Relaxed structures: Pt2SnSi

In Pt2SnSi, every Pt atom was replaced by Pd or Ag. Each began in the structure of Pt2SnSi, and the atoms and the lattice relaxed within its symmetry.

Pt2SnSi (Pmn21), relaxed in rev-vdW-DF2 (CP2K):
{"group": "Pmn2_1", "cell": {"a": 3.618, "b": 6.436, "c": 6.143}, "sites": [["Pt", "2a", 0, 0.216, 0.6948], ["Pt", "2a", 0, 0.7941, 0.8064], ["Si", "2a", 0, 0.9361, 0.417], ["Sn", "2a", 0, 0.4515, 0.0818]]}

Pd2SnSi (Pmn21), relaxed in PBEsol (VASP):
{"group": "Pmn2_1", "cell": {"a": 3.458, "b": 6.215, "c": 6.225}, "sites": [["Pd", "2a", 0, 0.2225, 0.6904], ["Pd", "2a", 0, 0.7929, 0.811], ["Si", "2a", 0, 0.9347, 0.4236], ["Sn", "2a", 0, 0.4473, 0.075]]}

Pd2SnSi (Pmn21), relaxed in rev-vdW-DF2 (CP2K):
{"group": "Pmn2_1", "cell": {"a": 3.522, "b": 6.384, "c": 6.301}, "sites": [["Pd", "2a", 0, 0.2174, 0.6928], ["Pd", "2a", 0, 0.7959, 0.8098], ["Si", "2a", 0, 0.9396, 0.4214], ["Sn", "2a", 0, 0.4508, 0.076]]}

Ag2SnSi (Pmn21), relaxed in PBEsol (VASP):
{"group": "Pmn2_1", "cell": {"a": 3.62, "b": 6.516, "c": 6.532}, "sites": [["Ag", "2a", 0, 0.2194, 0.6678], ["Ag", "2a", 0, 0.8099, 0.8308], ["Si", "2a", 0, 0.8975, 0.4345], ["Sn", "2a", 0, 0.4286, 0.0669]]}

Ag2SnSi (Pmn21), relaxed in rev-vdW-DF2 (CP2K):
{"group": "Pmn2_1", "cell": {"a": 3.721, "b": 6.717, "c": 6.624}, "sites": [["Ag", "2a", 0, 0.2137, 0.667], ["Ag", "2a", 0, 0.8135, 0.832], ["Si", "2a", 0, 0.8968, 0.4317], ["Sn", "2a", 0, 0.4292, 0.0693]]}

Ag2SnSi (Pmn21), held on the lattice of Pt2SnSi, relaxed in r2SCAN (VASP):
{"group": "Pmn2_1", "cell": {"a": 3.602, "b": 6.288, "c": 6.111}, "sites": [["Ag", "2a", 0, 0.2308, 0.6644], ["Ag", "2a", 0, 0.8118, 0.832], ["Si", "2a", 0, 0.8945, 0.4284], ["Sn", "2a", 0, 0.4246, 0.0752]]}

Ag2SnSi (Pmn21), held on the lattice of Pt2SnSi, relaxed in PBEsol (VASP):
{"group": "Pmn2_1", "cell": {"a": 3.579, "b": 6.263, "c": 6.069}, "sites": [["Ag", "2a", 0, 0.2336, 0.6638], ["Ag", "2a", 0, 0.8149, 0.8314], ["Si", "2a", 0, 0.8966, 0.4258], ["Sn", "2a", 0, 0.4267, 0.079]]}

Ag2SnSi (Pmn21), held on the lattice of Pt2SnSi, relaxed in rev-vdW-DF2 (CP2K):
{"group": "Pmn2_1", "cell": {"a": 3.618, "b": 6.436, "c": 6.144}, "sites": [["Ag", "2a", 0, 0.2309, 0.6634], ["Ag", "2a", 0, 0.8191, 0.8316], ["Si", "2a", 0, 0.8972, 0.425], ["Sn", "2a", 0, 0.4277, 0.08]]}
